Relaxed structures: TiCo2Be

Biaxial strain was applied to TiCo2Be in the (110) plane. Positive strain is tensile. The atoms and the rest of the lattice relaxed, so that the only stress is the imposed one.

TiCo2Be (Fm-3m), +0.75% biaxial strain in the (110) plane, relaxed in PBEsol (VASP):
{"group": "Immm", "cell": {"a": 3.878, "b": 3.929, "c": 5.557}, "sites": [["Be", "2a", 0, 0, 0], ["Co", "4j", 0, 0.5, 0.2506], ["Ti", "2c", 0, 0, 0.5]]}

TiCo2Be (Fm-3m), +1.5% biaxial strain in the (110) plane, relaxed in PBEsol (VASP):
{"group": "Immm", "cell": {"a": 3.856, "b": 3.958, "c": 5.598}, "sites": [["Be", "2a", 0, 0, 0], ["Co", "4j", 0, 0.5, 0.2513], ["Ti", "2c", 0, 0, 0.5]]}

TiCo2Be (Fm-3m), +2.25% biaxial strain in the (110) plane, relaxed in PBEsol (VASP):
{"group": "Immm", "cell": {"a": 3.834, "b": 3.988, "c": 5.639}, "sites": [["Be", "2a", 0, 0, 0], ["Co", "4j", 0, 0.5, 0.252], ["Ti", "2c", 0, 0, 0.5]]}

TiCo2Be (Fm-3m), +2.25% biaxial strain in the (110) plane, other dimensions held, relaxed in PBEsol (VASP):
{"group": "Immm", "cell": {"a": 3.9, "b": 3.988, "c": 5.639}, "sites": [["Be", "2a", 0, 0, 0], ["Co", "4j", 0, 0.5, 0.2511], ["Ti", "2c", 0, 0, 0.5]]}
